Relaxed structures: HfZrW2P4

Biaxial strain was applied to HfZrW2P4 in the (010) plane. Positive strain is tensile. Indices refer to the conventional cell of the ordered crystal (Pmm2). The atoms and the rest of the lattice relaxed, so that the only stress is the imposed one.

HfZrW2P4 (Pmm2), relaxed in r2SCAN (VASP):
{"group": "Pmm2", "cell": {"a": 3.272, "b": 3.402, "c": 11.613}, "sites": [["Hf", "1a", 0, 0, 0.4994], ["P", "1a", 0, 0, 0.0929], ["P", "1b", 0, 0.5, 0.3298], ["P", "1c", 0.5, 0, 0.8261], ["P", "1d", 0.5, 0.5, 0.5885], ["W", "1b", 0, 0.5, 0.7452], ["W", "1c", 0.5, 0, 0.2491], ["Zr", "1d", 0.5, 0.5, 0.9994]]}

HfZrW2P4 (Pmm2), relaxed in PBE (GPAW):
{"group": "Pmm2", "cell": {"a": 3.284, "b": 3.412, "c": 11.637}, "sites": [["Hf", "1a", 0, 0, 0.4993], ["P", "1a", 0, 0, 0.0914], ["P", "1b", 0, 0.5, 0.329], ["P", "1c", 0.5, 0, 0.8272], ["P", "1d", 0.5, 0.5, 0.5891], ["W", "1b", 0, 0.5, 0.7462], ["W", "1c", 0.5, 0, 0.2484], ["Zr", "1d", 0.5, 0.5, 0.9997]]}

HfZrW2P4 (Pmm2), -0.75% biaxial strain in the (010) plane, relaxed in r2SCAN (VASP):
{"group": "Pmm2", "cell": {"a": 3.248, "b": 3.423, "c": 11.523}, "sites": [["Hf", "1a", 0, 0, 0.4993], ["P", "1a", 0, 0, 0.0923], ["P", "1b", 0, 0.5, 0.3299], ["P", "1c", 0.5, 0, 0.8263], ["P", "1d", 0.5, 0.5, 0.5881], ["W", "1b", 0, 0.5, 0.7458], ["W", "1c", 0.5, 0, 0.2495], ["Zr", "1d", 0.5, 0.5, 0.9992]]}

HfZrW2P4 (Pmm2), -0.75% biaxial strain in the (010) plane, relaxed in PBE (GPAW):
{"group": "Pmm2", "cell": {"a": 3.26, "b": 3.435, "c": 11.549}, "sites": [["Hf", "1a", 0, 0, 0.4993], ["P", "1a", 0, 0, 0.0908], ["P", "1b", 0, 0.5, 0.3292], ["P", "1c", 0.5, 0, 0.8274], ["P", "1d", 0.5, 0.5, 0.5885], ["W", "1b", 0, 0.5, 0.7468], ["W", "1c", 0.5, 0, 0.2489], ["Zr", "1d", 0.5, 0.5, 0.9995]]}

HfZrW2P4 (Pmm2), -1.5% biaxial strain in the (010) plane, relaxed in r2SCAN (VASP):
{"group": "Pmm2", "cell": {"a": 3.223, "b": 3.445, "c": 11.436}, "sites": [["Hf", "1a", 0, 0, 0.4992], ["P", "1a", 0, 0, 0.0916], ["P", "1b", 0, 0.5, 0.3301], ["P", "1c", 0.5, 0, 0.8265], ["P", "1d", 0.5, 0.5, 0.5875], ["W", "1b", 0, 0.5, 0.7464], ["W", "1c", 0.5, 0, 0.25], ["Zr", "1d", 0.5, 0.5, 0.999]]}

HfZrW2P4 (Pmm2), -1.5% biaxial strain in the (010) plane, relaxed in PBE (GPAW):
{"group": "Pmm2", "cell": {"a": 3.235, "b": 3.458, "c": 11.462}, "sites": [["Hf", "1a", 0, 0, 0.4992], ["P", "1a", 0, 0, 0.0901], ["P", "1b", 0, 0.5, 0.3294], ["P", "1c", 0.5, 0, 0.8277], ["P", "1d", 0.5, 0.5, 0.588], ["W", "1b", 0, 0.5, 0.7474], ["W", "1c", 0.5, 0, 0.2493], ["Zr", "1d", 0.5, 0.5, 0.9993]]}

HfZrW2P4 (Pmm2), -2.25% biaxial strain in the (010) plane, relaxed in r2SCAN (VASP):
{"group": "Pmm2", "cell": {"a": 3.199, "b": 3.468, "c": 11.349}, "sites": [["Hf", "1a", 0, 0, 0.4992], ["P", "1a", 0, 0, 0.091], ["P", "1b", 0, 0.5, 0.3302], ["P", "1c", 0.5, 0, 0.8268], ["P", "1d", 0.5, 0.5, 0.587], ["W", "1b", 0, 0.5, 0.7469], ["W", "1c", 0.5, 0, 0.2505], ["Zr", "1d", 0.5, 0.5, 0.9989]]}

HfZrW2P4 (Pmm2), -2.25% biaxial strain in the (010) plane, relaxed in PBE (GPAW):
{"group": "Pmm2", "cell": {"a": 3.21, "b": 3.482, "c": 11.375}, "sites": [["Hf", "1a", 0, 0, 0.4992], ["P", "1a", 0, 0, 0.0894], ["P", "1b", 0, 0.5, 0.3296], ["P", "1c", 0.5, 0, 0.8279], ["P", "1d", 0.5, 0.5, 0.5873], ["W", "1b", 0, 0.5, 0.748], ["W", "1c", 0.5, 0, 0.2498], ["Zr", "1d", 0.5, 0.5, 0.9993]]}

HfZrW2P4 (Pmm2), -2.25% biaxial strain in the (010) plane, other dimensions held, relaxed in r2SCAN (VASP):
{"group": "Pmm2", "cell": {"a": 3.199, "b": 3.401, "c": 11.349}, "sites": [["Hf", "1a", 0, 0, 0.4992], ["P", "1a", 0, 0, 0.0914], ["P", "1b", 0, 0.5, 0.3302], ["P", "1c", 0.5, 0, 0.8267], ["P", "1d", 0.5, 0.5, 0.5874], ["W", "1b", 0, 0.5, 0.7464], ["W", "1c", 0.5, 0, 0.25], ["Zr", "1d", 0.5, 0.5, 0.999]]}

HfZrW2P4 (Pmm2), -2.25% biaxial strain in the (010) plane, other dimensions held, relaxed in PBE (GPAW):
{"group": "Pmm2", "cell": {"a": 3.21, "b": 3.412, "c": 11.375}, "sites": [["Hf", "1a", 0, 0, 0.4992], ["P", "1a", 0, 0, 0.0899], ["P", "1b", 0, 0.5, 0.3295], ["P", "1c", 0.5, 0, 0.8279], ["P", "1d", 0.5, 0.5, 0.5878], ["W", "1b", 0, 0.5, 0.7475], ["W", "1c", 0.5, 0, 0.2493], ["Zr", "1d", 0.5, 0.5, 0.9993]]}
